Tetragonal WRh2Al from first principles

This crystal was derived from MoRh2Al (P4/mmm) by replacing Mo by W.

We optimised the atoms and lattice with plane-wave r2SCAN in our DFT code, keeping the symmetry. For comparison we relaxed it with PBEsol (our DFT code).

Computing times, on virtual CPUs of a shared AMD EPYC server
Method | k-points | One run
r2SCAN (our DFT code) | 12×12×5 | 23 s on 1 CPU
PBEsol (our DFT code) | 12×12×5 | 14 s on 1 CPU
r2SCAN+rVV10 (our DFT code) | 12×12×5 | 12 s on 1 CPU
MN12-L (VASP) | 12×12×5 | not given
HSE06 (our DFT code) | 10×10×4 | 38 s on 2 CPUs
One run is the wall time to compute the 4-atom cell from scratch, at fixed geometry with those k-points, plus any analysis of its bands, orbitals and charges, which differs between methods.

The plasma energy is the unscreened one, from the bands' slopes on the Fermi surface, which was sampled on a fine grid of its own, and not on the k-mesh. It is not the plasmon's energy, which is shifted by transitions between bands. Among metals that have been measured, Drude fits to optical data mostly come within 10% of such values for simple and noble metals. They are up to about 40% lower for transition metals and their compounds, and lower still for strongly correlated ones. The mean over directions is a root mean square. Spin-orbit coupling can matter with W: in tests on metals with 5d elements, it lowered the plasma energy by 5% typically and 17% at most. The resistivity is only the part that phonons cause in a perfect, ordered crystal, by the Boltzmann equation with harmonic phonons and no thermal expansion. In tests, half of 74 compounds measured 1.1 to 2 times r2SCAN's value, or 1.2 to 2.1 times PBEsol's, in part from their defects. A quarter measured more, carbides often several times as much, and a few about a third less than was computed. Spin-orbit coupling is left out, and can matter with W: in tests with Ta, W, Re, Ir and Pt, leaving it out put the resistivity 4 to 36% low. The mean over directions is the inverse of the mean conductivity, and is near a polycrystal's value.

Property | Method and value
Formation energy (eV/atom) | r2SCAN gives −0.644, PBEsol gives −0.626
Volume per atom (Å³) | r2SCAN gives 13.89, PBEsol gives 13.76
Resistivity from phonons at 300 K (mean over directions), in μΩ cm | r2SCAN gives 7.66, PBEsol gives 7.56
Drude plasma energy (mean over directions), in eV | r2SCAN gives 5.36, PBEsol gives 5.27

It has no band gap in r2SCAN, and the states at the Fermi level are mainly Rh d and W d. It has none in HSE06 either.

At 0 K, r2SCAN finds no imaginary vibration in a supercell of 200 atoms.

The crystal is tetragonal (P4/mmm). Its primitive cell in POSCAR format:
WRh2Al
1.0
2.8215 0 0
0 2.8215 0
0 0 6.9769
Al W Rh
1 1 2
Direct
0.5 0.5 0.5
0.5 0.5 0
0 0 0.2696
0 0 0.7304